Relaxed structures from a DFT study of K on Hf's site in HfO2 (P21/c)

They can include metastable forms and reference structures, such as a clean host or a free molecule. Learned potentials proposed many of the starting structures, and made any amorphous part.

A periodic cell (Hf23KO48, charge -3), relaxed in r2SCAN:
72
Lattice="5.9776 -5.1817 -5.2301 5.9776 5.1817 -5.2301 3.3847 0 10.4407" pbc="T T T"
O 8.425 0.812 -7.021
Hf 10.228 -0.199 -6.789
Hf 7.326 -2.811 -6.284
Hf 7.283 2.381 -6.329
O 9.053 -1.693 -6.105
O 10.87 1.208 -5.299
O 11.374 -1.253 -5.107
O 6.235 -1.245 -5.126
O 8.058 -3.217 -4.461
O 8.016 1.764 -4.415
Hf 9.753 -2.349 -4.181
Hf 9.798 2.785 -4.155
Hf 6.87 0.208 -3.724
Hf 11.978 0.219 -3.696
O 8.643 -0.778 -3.449
O 5.291 1.255 -2.766
O 10.4 1.35 -2.712
O 5.112 -3.716 -2.583
O 5.856 -1.326 -2.522
O 10.894 -1.315 -2.496
O 5.602 3.662 -2.432
O 2.506 0.839 -1.804
O 12.694 0.843 -1.8
O 7.6 0.855 -1.799
Hf 4.235 -0.247 -1.556
O 7.659 -4.322 -1.522
Hf 9.324 -0.209 -1.53
Hf 14.452 -0.211 -1.547
Hf 6.437 -2.848 -1.095
Hf 6.41 2.35 -1.088
O 3.053 -1.754 -0.833
O 8.173 -1.726 -0.826
O 8.159 3.403 -0.826
O 4.862 1.239 -0.133
O 9.973 1.257 -0.117
O 5.368 -1.256 0.086
O 10.461 -1.245 0.112
O 7.161 1.732 0.834
O 12.271 1.754 0.816
O 7.129 -3.374 0.905
Hf 8.9 -2.38 1.079
Hf 8.89 2.804 1.064
K 0.88 0.116 1.486
Hf 5.989 0.196 1.537
Hf 11.123 0.222 1.518
O 12.84 -0.823 1.724
O 7.762 -0.82 1.766
O 7.737 4.334 1.772
O 2.905 -0.913 1.876
O 9.57 -3.871 2.432
O 4.453 1.357 2.49
O 9.529 1.353 2.483
O 10.028 -1.346 2.71
O 10.069 3.847 2.651
O 5.13 -1.344 2.755
O 6.76 0.881 3.42
Hf 3.331 -0.223 3.696
Hf 8.467 -0.23 3.69
Hf 5.595 -2.799 4.135
Hf 5.559 2.379 4.123
O 7.29 -1.701 4.412
O 7.185 3.51 4.391
O 8.986 -3.813 4.93
O 9.107 1.203 5.093
O 4.037 1.269 5.118
O 9.462 3.748 5.112
O 4.479 -1.253 5.318
O 6.325 1.718 6.023
Hf 8.089 -2.427 6.304
Hf 8.026 2.807 6.278
Hf 5.154 0.203 6.729
O 6.886 -0.885 7.005

A periodic cell (Hf23KO48, charge -1), relaxed in r2SCAN:
72
Lattice="5.9776 -5.1817 -5.2301 5.9776 5.1817 -5.2301 3.3847 0 10.4407" pbc="T T T"
O 8.385 0.748 -6.992
Hf 10.164 -0.245 -6.75
Hf 7.264 2.371 -6.354
O 8.928 -1.894 -5.872
O 10.88 1.202 -5.351
O 6.291 -1.308 -5.123
O 11.303 -1.281 -5.065
O 7.991 1.788 -4.438
Hf 9.781 2.744 -4.227
Hf 9.803 -2.334 -4.028
Hf 6.854 0.227 -3.741
Hf 11.994 0.237 -3.74
O 8.649 -0.736 -3.491
O 7.95 -3.06 -2.952
O 10.438 1.356 -2.751
O 5.269 1.281 -2.748
O 5.124 -3.777 -2.599
O 5.789 -1.276 -2.548
O 10.875 -1.318 -2.492
O 5.596 3.715 -2.418
O 7.9 -4.103 -1.872
O 7.614 0.931 -1.857
O 12.772 0.915 -1.899
O 2.429 0.833 -1.749
Hf 14.453 -0.243 -1.569
Hf 4.189 -0.223 -1.55
Hf 9.312 -0.162 -1.547
Hf 6.426 -2.767 -1.212
Hf 6.389 2.361 -1.105
O 3.042 -1.781 -0.878
O 8.109 -1.601 -0.799
O 8.108 3.557 -0.844
O 9.991 1.279 -0.154
O 4.822 1.242 -0.104
O 5.381 -1.29 0.042
O 10.438 -1.249 0.095
O 7.219 -3.528 0.662
O 7.196 1.69 0.752
O 12.325 1.676 0.787
Hf 8.87 -2.374 0.992
Hf 8.887 2.81 1.033
K 0.951 0.075 1.376
Hf 6.013 0.184 1.484
Hf 11.113 0.214 1.498
O 3.027 -0.864 1.792
O 7.719 -0.899 1.792
O 12.751 -0.932 1.844
O 7.688 4.257 1.808
O 9.548 -3.857 2.37
O 9.535 1.342 2.447
O 4.532 1.337 2.486
O 10.045 3.849 2.628
O 9.993 -1.34 2.659
O 5.177 -1.329 2.789
O 6.809 0.926 3.377
Hf 3.521 -0.302 3.641
Hf 8.438 -0.22 3.683
Hf 10.569 -2.761 3.959
Hf 5.642 -2.823 4.128
Hf 5.585 2.379 4.136
O 7.313 -1.694 4.455
O 7.136 3.593 4.459
O 9.093 -3.806 4.917
O 4.056 1.232 5.066
O 9.091 1.17 5.098
O 9.435 3.711 5.086
O 4.506 -1.289 5.309
O 6.329 1.697 6.017
Hf 8.09 -2.428 6.321
Hf 8.015 2.813 6.298
Hf 5.148 0.185 6.711
O 6.857 -0.89 7.01

A periodic cell (Hf23KO48, charge +1), relaxed in r2SCAN:
72
Lattice="5.9776 -5.1817 -5.2301 5.9776 5.1817 -5.2301 3.3847 0 10.4407" pbc="T T T"
O 8.419 0.82 -6.987
Hf 10.218 -0.234 -6.867
O 8.997 -1.785 -5.915
O 10.924 1.134 -5.341
O 6.166 -1.163 -5.196
O 11.398 -1.264 -5.084
O 6.847 -3.442 -4.545
O 7.973 1.787 -4.404
Hf 9.819 2.494 -4.429
Hf 4.728 -2.389 -4.07
Hf 9.939 -2.242 -4.124
Hf 6.825 0.197 -3.739
Hf 12.067 0.243 -3.675
O 8.579 -0.911 -3.434
O 5.286 1.251 -2.75
O 10.506 1.41 -2.74
O 5.067 -3.749 -2.563
O 5.857 -1.314 -2.536
O 10.923 -1.256 -2.506
O 5.645 3.701 -2.476
O 7.641 0.907 -1.865
O 7.74 -4.209 -1.772
O 12.826 0.92 -1.815
O 2.496 0.89 -1.744
Hf 4.233 -0.225 -1.532
Hf 9.31 -0.195 -1.534
Hf 6.474 -2.838 -1.176
Hf 6.436 2.36 -1.135
O 8.152 -1.666 -0.813
O 8.12 3.527 -0.844
O 2.951 -1.664 -0.743
O 4.83 1.27 -0.11
O 9.981 1.282 -0.133
O 5.36 -1.308 0.062
O 10.44 -1.217 0.105
O 7.187 1.712 0.744
O 7.199 -3.455 0.776
O 12.325 1.688 0.8
Hf 8.908 2.796 1.038
Hf 8.866 -2.325 1.069
K 1.54 -0.412 1.439
Hf 11.102 0.227 1.523
Hf 5.996 0.272 1.464
O 7.655 -0.862 1.802
O 12.735 -0.94 1.826
O 7.734 4.271 1.819
O 3.76 -1.146 2.171
O 9.571 -3.834 2.457
O 9.511 1.35 2.461
O 4.385 1.411 2.484
O 9.97 -1.284 2.677
O 10.058 3.835 2.658
O 5.078 -1.135 2.877
O 6.729 0.965 3.342
Hf 8.392 -0.179 3.69
Hf 8.499 4.883 3.656
Hf 3.33 -0.06 3.922
Hf 10.672 -2.694 3.985
Hf 10.592 2.371 4.076
Hf 5.635 -2.858 4.205
Hf 5.567 2.423 4.151
O 7.161 3.563 4.436
O 7.208 -1.638 4.455
O 9.073 -3.773 4.991
O 9.071 1.265 5.08
O 9.451 3.796 5.122
O 4.038 1.333 5.178
O 4.47 -1.226 5.38
O 6.35 1.678 5.996
Hf 8.031 2.812 6.28
Hf 5.184 0.216 6.781
O 6.864 -0.919 7.09

A periodic cell (Hf23KO48, charge -2, atomic moments summing to 0.9 μB), relaxed in r2SCAN:
72
Lattice="5.9776 -5.1817 -5.2301 5.9776 5.1817 -5.2301 3.3847 0 10.4407" pbc="T T T"
O 8.431 0.828 -7.023
Hf 10.231 -0.213 -6.82
Hf 7.32 -2.806 -6.278
O 9.044 -1.682 -6.105
O 10.87 1.206 -5.324
O 6.202 -1.247 -5.132
O 11.373 -1.247 -5.118
O 8.052 -3.21 -4.454
O 7.994 1.801 -4.399
Hf 9.81 2.673 -4.258
Hf 9.743 -2.33 -4.181
Hf 6.848 0.201 -3.724
Hf 11.993 0.207 -3.697
O 8.638 -0.756 -3.459
O 5.28 1.253 -2.764
O 10.408 1.367 -2.722
O 5.155 -3.743 -2.605
O 5.857 -1.329 -2.533
O 10.894 -1.285 -2.495
O 5.618 3.665 -2.456
O 2.508 0.838 -1.79
O 12.697 0.849 -1.802
O 7.59 0.86 -1.807
Hf 4.239 -0.246 -1.556
O 7.675 -4.322 -1.538
Hf 9.314 -0.202 -1.533
Hf 14.459 -0.204 -1.54
Hf 6.453 -2.835 -1.117
Hf 6.413 2.359 -1.096
O 8.168 3.424 -0.852
O 3.029 -1.749 -0.828
O 8.175 -1.724 -0.83
O 4.86 1.244 -0.129
O 9.964 1.26 -0.118
O 5.373 -1.274 0.066
O 10.448 -1.241 0.118
O 7.16 1.741 0.82
O 12.269 1.733 0.804
O 7.123 -3.38 0.888
Hf 8.882 -2.367 1.092
Hf 8.888 2.807 1.061
K 1.018 0.036 1.476
Hf 5.964 0.239 1.511
Hf 11.107 0.21 1.528
O 12.823 -0.839 1.731
O 7.711 -0.828 1.772
O 7.741 4.337 1.768
O 3.191 -0.839 1.865
O 9.57 -3.862 2.447
O 9.512 1.349 2.478
O 4.449 1.401 2.513
O 10.001 -1.333 2.712
O 10.06 3.844 2.655
O 5.056 -1.291 2.768
O 6.738 0.893 3.403
Hf 8.435 -0.224 3.686
Hf 3.352 -0.154 3.806
Hf 5.559 2.406 4.128
Hf 10.637 2.38 4.09
Hf 5.587 -2.834 4.159
O 7.242 -1.694 4.4
O 7.185 3.52 4.391
O 8.996 -3.828 4.952
O 9.105 1.203 5.089
O 4.032 1.29 5.148
O 9.459 3.75 5.112
O 4.482 -1.242 5.34
O 6.33 1.709 6.014
Hf 8.094 -2.449 6.305
Hf 8.022 2.806 6.271
Hf 5.171 0.208 6.755
O 6.884 -0.904 7.02

A periodic cell (Hf23KO48, atomic moments summing to 0.9 μB), relaxed in r2SCAN:
72
Lattice="5.9776 -5.1817 -5.2301 5.9776 5.1817 -5.2301 3.3847 0 10.4407" pbc="T T T"
O 8.395 0.762 -7.004
Hf 10.157 -0.245 -6.76
O 8.936 -1.878 -5.865
O 10.841 1.216 -5.312
O 6.293 -1.327 -5.102
O 11.344 -1.259 -5.088
O 7.992 1.746 -4.429
Hf 9.737 2.742 -4.184
Hf 4.702 -2.429 -4.114
Hf 9.918 -2.326 -4.098
Hf 6.829 0.209 -3.737
Hf 12.005 0.245 -3.723
O 8.632 -0.824 -3.451
O 7.969 -3.076 -3.116
O 5.276 1.268 -2.755
O 10.429 1.347 -2.733
O 5.162 -3.779 -2.564
O 5.776 -1.283 -2.521
O 10.893 -1.308 -2.503
O 5.588 3.704 -2.423
O 7.976 -3.894 -1.991
O 7.633 0.925 -1.871
O 12.795 0.947 -1.92
O 2.43 0.847 -1.747
Hf 14.455 -0.247 -1.566
Hf 4.162 -0.214 -1.546
Hf 9.317 -0.178 -1.529
Hf 6.311 -2.731 -1.117
Hf 6.425 2.359 -1.131
O 3.023 -1.765 -0.839
O 8.071 -1.61 -0.804
O 8.106 3.6 -0.849
O 4.847 1.256 -0.119
O 9.995 1.274 -0.147
O 5.347 -1.287 0.076
O 10.417 -1.259 0.093
O 7.241 -3.58 0.6
O 7.209 1.688 0.732
O 12.341 1.658 0.784
Hf 8.869 -2.383 0.988
Hf 8.891 2.817 1.038
K 0.914 0.044 1.379
Hf 6.036 0.195 1.487
Hf 11.106 0.213 1.504
O 2.988 -0.856 1.832
O 7.704 -0.929 1.798
O 7.684 4.244 1.825
O 12.746 -0.938 1.852
O 9.555 -3.855 2.367
O 4.546 1.346 2.463
O 9.53 1.345 2.45
O 10.048 3.85 2.634
O 9.988 -1.334 2.665
O 5.162 -1.329 2.795
O 6.817 0.931 3.362
Hf 3.561 -0.309 3.648
Hf 8.438 -0.225 3.688
Hf 10.568 -2.757 3.965
Hf 5.647 -2.831 4.14
Hf 5.593 2.381 4.13
Hf 10.642 2.362 4.087
O 7.305 -1.682 4.477
O 7.123 3.609 4.47
O 9.105 -3.814 4.927
O 4.038 1.238 5.042
O 9.092 1.153 5.101
O 9.425 3.689 5.086
O 4.511 -1.291 5.311
O 6.32 1.683 6.002
Hf 8.001 2.804 6.298
Hf 5.145 0.183 6.714
O 6.847 -0.903 7.032

A periodic cell (Hf47KO96, charge -3), relaxed in r2SCAN:
144
Lattice="-4.249 10.3634 -5.2171 -4.249 -10.3634 -5.2171 -6.8419 0 10.4537" pbc="T T T"
K -7.626 0.111 -8.949
O -8.899 -1.526 -7.622
O -6.865 -4.323 -7.03
Hf -10.24 -0.205 -6.751
O -6.817 0.88 -6.736
Hf -8.058 -2.838 -6.304
Hf -8.052 2.334 -6.296
O -6.335 -1.766 -6.02
O -6.325 3.475 -6.011
O -4.627 -8.987 -5.498
O -4.489 -3.914 -5.338
O -9.62 1.231 -5.254
O -4.454 1.266 -5.303
O -4.501 6.365 -5.334
O -9.12 -1.264 -5.063
O -7.303 -3.475 -4.384
O -7.315 6.895 -4.413
O -7.351 1.789 -4.306
Hf -5.531 -7.612 -4.124
Hf -10.684 -2.371 -4.125
Hf -5.585 -2.378 -4.144
Hf -5.586 2.795 -4.134
Hf -5.597 7.982 -4.146
Hf -8.452 -4.991 -3.686
Hf -3.349 -4.959 -3.698
Hf -8.482 0.22 -3.673
Hf -3.362 0.218 -3.699
Hf -8.467 5.39 -3.698
Hf -3.358 5.382 -3.71
O -6.74 -6.075 -3.408
O -11.847 -0.867 -3.397
O -6.758 -0.862 -3.422
O -6.75 4.32 -3.414
O -4.936 6.421 -2.756
O -10.025 -3.857 -2.725
O -4.935 -3.849 -2.732
O -10.051 1.335 -2.68
O -4.952 1.317 -2.726
O -5.13 -8.9 -2.555
O -4.387 -6.486 -2.5
O -9.556 -1.347 -2.474
O -4.463 -1.342 -2.504
O -9.539 3.841 -2.492
O -4.447 3.812 -2.497
O -7.723 -4.34 -1.792
O -2.613 -4.297 -1.801
O -12.843 0.848 -1.776
O -7.747 0.836 -1.761
O -2.645 0.866 -1.819
O -7.728 6.044 -1.793
Hf -5.992 -5.427 -1.536
Hf -11.13 -0.232 -1.493
Hf -6.012 -0.22 -1.525
Hf -6.004 4.955 -1.533
Hf -8.895 -2.826 -1.085
Hf -3.81 -2.81 -1.091
Hf -8.909 2.363 -1.062
Hf -3.78 2.369 -1.08
Hf -8.885 7.563 -1.072
O -7.173 -6.923 -0.803
O -12.295 -1.746 -0.8
O -7.178 -1.748 -0.819
O -2.207 -1.656 -0.801
O -7.18 3.437 -0.814
O -2.112 3.497 -0.801
O -7.197 8.649 -0.776
O -10.433 -3.967 -0.12
O -5.376 -3.941 -0.118
O -10.468 1.241 -0.088
O -5.367 1.251 -0.12
O -10.458 6.447 -0.101
O -5.365 6.426 -0.117
O -9.97 -6.456 0.133
O -4.882 -6.439 0.118
O -9.965 -1.274 0.115
O -4.902 -1.256 0.117
O -9.942 3.943 0.117
O -4.882 3.923 0.116
O -8.154 -8.632 0.825
O -13.28 -3.463 0.818
O -8.161 -3.454 0.819
O -8.164 1.721 0.826
O -3.066 1.734 0.815
O -13.249 1.968 0.782
O -8.154 6.899 0.825
Hf -6.43 -7.564 1.099
Hf -11.524 -2.401 1.101
Hf -6.441 -2.377 1.088
Hf -11.558 2.821 1.077
Hf -6.446 2.796 1.083
Hf -9.322 -4.98 1.543
Hf -4.222 0.216 1.521
Hf -9.329 5.397 1.549
Hf -9.355 0.192 1.563
O -7.586 -6.026 1.783
O -2.527 -0.852 1.784
O -7.581 -0.847 1.789
O -7.603 4.309 1.802
O -12.676 4.394 1.793
O -12.424 -0.919 1.899
O -10.892 -3.859 2.512
O -5.773 -3.845 2.491
O -5.795 1.338 2.488
O -10.875 1.355 2.532
O -10.889 6.534 2.513
O -10.409 -6.517 2.74
O -5.298 -1.347 2.723
O -5.299 3.835 2.732
O -10.385 9.037 2.678
O -10.196 -1.357 2.777
O -10.398 3.864 2.756
O -8.567 -4.303 3.418
O -3.532 0.821 3.442
O -8.558 0.877 3.432
O -8.579 6.026 3.43
Hf -11.988 -5.408 3.718
Hf -6.843 -5.385 3.694
Hf -12.024 -0.218 3.715
Hf -6.854 -0.217 3.694
Hf -11.992 4.95 3.712
Hf -6.868 4.951 3.699
Hf -9.742 -2.801 4.149
Hf -4.641 2.363 4.137
Hf -9.793 7.565 4.145
Hf -9.747 -7.995 4.189
Hf -9.762 2.366 4.152
O -7.985 -6.877 4.348
O -8.003 -1.728 4.428
O -8.029 3.449 4.424
O -6.203 1.253 5.094
O -11.008 8.913 5.139
O -10.857 -6.401 5.34
O -5.71 -1.25 5.328
O -10.86 -1.257 5.352
O -10.831 3.896 5.356
O -9.013 -3.438 6.05
O -8.994 1.707 6.041
Hf -7.287 -2.361 6.315
Hf -7.287 2.797 6.325
Hf -5.076 0.213 6.748
O -8.484 -0.873 7.031
O -8.471 4.298 7.036
O -6.633 1.311 7.669
Hf -7.739 -0.217 8.928

A periodic cell (Hf47KO96, charge -1), relaxed in r2SCAN:
144
Lattice="-4.249 10.3634 -5.2171 -4.249 -10.3634 -5.2171 -6.8419 0 10.4537" pbc="T T T"
K -7.529 0.1 -9.068
O -8.856 -1.477 -7.654
O -6.855 -4.272 -7.056
O -6.571 1.093 -7.05
Hf -10.238 -0.199 -6.762
Hf -8.041 2.436 -6.37
Hf -8.067 -2.804 -6.321
O -6.355 -1.635 -6.033
O -6.366 3.588 -5.943
O -4.527 -8.967 -5.51
O -4.493 -3.93 -5.342
O -4.438 1.22 -5.314
O -9.602 1.255 -5.283
O -4.504 6.36 -5.331
O -9.12 -1.251 -5.078
O -7.256 1.655 -4.501
O -7.283 -3.472 -4.432
O -7.313 6.863 -4.422
Hf -5.539 -7.597 -4.119
Hf -10.687 -2.353 -4.132
Hf -5.594 -2.359 -4.139
Hf -5.587 2.797 -4.145
Hf -5.61 7.989 -4.137
Hf -8.456 -4.972 -3.708
Hf -3.36 -4.94 -3.703
Hf -8.477 0.225 -3.699
Hf -3.361 0.215 -3.687
Hf -8.478 5.379 -3.676
Hf -3.378 5.383 -3.72
O -6.758 -6.081 -3.408
O -11.857 -0.851 -3.385
O -6.778 -0.887 -3.397
O -6.794 4.245 -3.365
O -4.945 6.437 -2.752
O -10.031 -3.853 -2.743
O -4.945 -3.816 -2.734
O -10.054 1.322 -2.68
O -4.938 1.326 -2.729
O -5.06 -8.903 -2.584
O -4.43 -6.416 -2.5
O -9.563 -1.336 -2.48
O -4.465 -1.319 -2.503
O -9.575 3.823 -2.451
O -4.441 3.83 -2.5
O -7.725 -4.31 -1.822
O -2.609 -4.261 -1.829
O -7.725 0.887 -1.814
O -2.608 0.9 -1.841
O -7.72 6.05 -1.802
O -12.898 0.851 -1.696
Hf -6.022 -5.399 -1.531
Hf -11.143 -0.221 -1.486
Hf -6.017 -0.219 -1.523
Hf -6.007 4.949 -1.527
Hf -8.894 -2.804 -1.1
Hf -3.82 -2.801 -1.089
Hf -3.775 2.376 -1.09
Hf -8.892 7.544 -1.078
Hf -8.912 2.348 -1.048
O -7.195 -6.884 -0.768
O -12.297 -1.756 -0.818
O -7.187 -1.731 -0.801
O -2.229 -1.631 -0.785
O -7.21 3.457 -0.783
O -2.096 3.515 -0.797
O -7.202 8.657 -0.778
O -12.369 3.315 -0.624
O -10.425 -3.96 -0.142
O -5.379 -3.942 -0.108
O -5.351 1.261 -0.127
O -10.46 6.405 -0.099
O -5.358 6.441 -0.127
O -10.515 1.243 -0.047
O -4.869 -6.457 0.119
O -9.97 -6.445 0.118
O -9.958 -1.284 0.112
O -4.905 -1.258 0.119
O -4.883 3.925 0.109
O -10.007 3.899 0.174
O -8.149 -8.652 0.824
O -13.291 -3.457 0.805
O -8.144 -3.487 0.817
O -8.154 1.693 0.811
O -3.029 1.71 0.786
O -8.154 6.905 0.823
Hf -6.43 -7.587 1.096
Hf -11.532 -2.439 1.054
Hf -6.428 -2.397 1.098
Hf -6.438 2.795 1.081
Hf -11.507 2.831 1.249
Hf -9.31 -4.976 1.519
Hf -9.312 0.17 1.545
Hf -4.215 0.215 1.513
Hf -9.314 5.412 1.548
O -7.572 -0.874 1.795
O -2.532 -0.865 1.8
O -7.614 4.299 1.798
O -12.672 4.426 1.77
O -7.65 -6.132 1.89
O -12.331 -0.889 1.856
O -13.341 2.127 2.335
O -10.868 -3.86 2.493
O -5.811 -3.896 2.516
O -10.799 1.326 2.549
O -5.785 1.326 2.477
O -10.882 6.537 2.513
O -10.45 -6.504 2.696
O -5.284 -1.37 2.721
O -5.296 3.835 2.718
O -10.17 -1.348 2.833
O -10.422 3.846 2.762
O -8.53 0.864 3.433
O -3.506 0.855 3.419
O -8.581 6.017 3.423
O -8.592 -4.392 3.46
Hf -12.027 -5.374 3.705
Hf -11.823 -0.312 3.698
Hf -6.838 -0.228 3.689
Hf -12.009 4.987 3.72
Hf -6.855 4.96 3.678
Hf -6.9 -5.475 3.764
Hf -9.885 -7.937 3.996
Hf -4.64 2.364 4.131
Hf -9.795 7.56 4.132
Hf -9.706 -2.843 4.163
Hf -9.738 2.345 4.166
O -7.977 -1.764 4.42
O -8.031 3.455 4.404
O -6.194 1.249 5.079
O -11.026 8.899 5.122
O -10.81 -6.448 5.343
O -5.705 -1.259 5.331
O -10.827 -1.302 5.362
O -10.834 3.873 5.353
O -9.009 -3.44 6.047
O -8.986 1.693 6.025
Hf -7.278 -2.369 6.312
Hf -7.31 2.814 6.271
Hf -5.078 0.199 6.736
O -8.485 -0.89 7.041
O -8.486 4.311 7.023
O -6.637 1.342 7.632
O -6.143 -1.315 7.893
Hf -7.751 -0.242 8.917

A periodic cell (Hf47KO96, charge +1), relaxed in r2SCAN:
144
Lattice="-4.249 10.3634 -5.2171 -4.249 -10.3634 -5.2171 -6.8419 0 10.4537" pbc="T T T"
O -8.839 -1.482 -7.676
O -6.876 -4.279 -7.053
O -6.772 0.968 -6.912
Hf -10.218 -0.194 -6.786
Hf -8.081 -2.808 -6.308
Hf -8.073 2.341 -6.31
O -6.369 -1.665 -6.023
O -6.354 3.501 -5.959
O -4.508 -8.959 -5.452
O -4.516 -3.865 -5.357
O -4.513 6.368 -5.354
O -9.607 1.234 -5.245
O -4.449 1.309 -5.23
O -9.115 -1.255 -5.084
O -7.292 -3.47 -4.413
O -7.301 1.719 -4.365
O -7.319 6.871 -4.428
Hf -5.499 -7.573 -4.067
Hf -10.675 -2.355 -4.145
Hf -5.595 -2.375 -4.119
Hf -5.611 2.824 -4.097
Hf -5.619 7.995 -4.137
Hf -8.436 -4.98 -3.709
Hf -3.378 -4.983 -3.702
Hf -8.475 0.206 -3.678
Hf -8.482 5.391 -3.692
Hf -3.412 5.369 -3.701
Hf -3.346 0.227 -3.646
O -6.728 -6.082 -3.398
O -11.879 -0.878 -3.362
O -6.747 -0.859 -3.408
O -6.781 4.305 -3.383
O -10.007 -3.861 -2.752
O -4.963 6.44 -2.757
O -4.926 -3.856 -2.74
O -10.051 1.319 -2.67
O -4.907 1.329 -2.685
O -5.133 -8.911 -2.549
O -4.39 -6.476 -2.495
O -9.56 -1.339 -2.49
O -4.459 -1.336 -2.475
O -9.558 3.829 -2.468
O -4.44 3.841 -2.5
O -7.705 -4.334 -1.817
O -2.593 -4.292 -1.846
O -7.734 0.847 -1.768
O -2.546 0.905 -1.808
O -7.742 6.054 -1.796
O -12.854 0.896 -1.746
Hf -6.003 -5.428 -1.515
Hf -11.13 -0.212 -1.517
Hf -5.987 -0.207 -1.511
Hf -6.014 4.976 -1.527
Hf -8.83 -2.803 -1.135
Hf -3.825 -2.828 -1.091
Hf -8.872 2.361 -1.097
Hf -3.754 2.387 -1.061
Hf -8.88 7.581 -1.093
O -7.194 -6.905 -0.77
O -7.163 -1.737 -0.824
O -2.215 -1.675 -0.806
O -7.179 3.443 -0.816
O -2.082 3.503 -0.806
O -7.204 8.669 -0.777
O -12.404 -1.641 -0.726
O -12.292 3.404 -0.677
O -10.403 -4.008 -0.192
O -5.387 -3.937 -0.112
O -10.514 1.263 -0.061
O -5.348 1.268 -0.105
O -10.459 6.443 -0.112
O -5.367 6.442 -0.125
O -9.971 -6.454 0.103
O -4.888 -6.448 0.131
O -9.98 -1.311 0.098
O -4.903 -1.254 0.126
O -4.868 3.93 0.103
O -9.946 3.957 0.148
O -14.442 1.744 0.678
O -8.159 -8.656 0.823
O -8.155 -3.477 0.791
O -13.355 -3.395 0.83
Hf -11.509 -2.69 0.804
O -8.175 1.747 0.805
O -3.014 1.719 0.801
O -8.153 6.934 0.811
Hf -6.423 -7.596 1.092
Hf -6.437 -2.38 1.09
Hf -6.412 2.795 1.066
Hf -11.372 2.913 1.155
Hf -9.269 -5.001 1.519
K -13.84 -0.411 1.471
Hf -4.209 0.225 1.521
Hf -9.321 0.254 1.492
Hf -9.28 5.461 1.55
O -7.646 -0.871 1.777
O -2.549 -0.884 1.798
O -12.773 4.17 1.847
O -7.604 4.312 1.781
O -7.63 -6.118 1.876
O -11.609 -1.167 2.212
O -5.816 -3.878 2.499
O -10.821 -3.79 2.46
O -5.82 1.324 2.479
O -10.947 1.389 2.534
O -10.905 6.516 2.488
O -10.436 -6.464 2.679
O -5.34 -1.353 2.713
O -5.287 3.816 2.699
O -10.374 3.891 2.737
O -10.287 -1.162 2.876
O -8.575 -4.357 3.433
O -3.529 0.83 3.426
O -8.597 0.896 3.378
O -8.54 6.085 3.433
Hf -6.841 4.913 3.627
Hf -12.037 -5.374 3.701
Hf -6.845 -5.406 3.714
Hf -6.878 -0.204 3.669
Hf -12.032 4.931 3.726
Hf -9.768 -7.887 3.986
Hf -12.048 -0.076 3.969
Hf -4.638 2.347 4.129
Hf -9.871 7.549 4.099
Hf -9.746 -2.885 4.19
Hf -9.743 2.388 4.168
O -8.1 -1.698 4.409
O -8.04 3.464 4.399
O -6.22 1.253 5.081
O -11.023 8.947 5.128
O -10.875 -6.319 5.269
O -5.759 -1.247 5.305
O -10.846 3.896 5.346
O -10.871 -1.24 5.419
O -8.98 -3.538 5.995
O -8.975 1.686 6.011
Hf -7.284 -2.387 6.266
Hf -7.301 2.816 6.28
Hf -5.088 0.21 6.726
O -8.481 4.34 7.001
O -8.51 -0.944 7.051
O -6.634 1.347 7.666
O -6.158 -1.347 7.867
Hf -7.764 -0.325 8.874
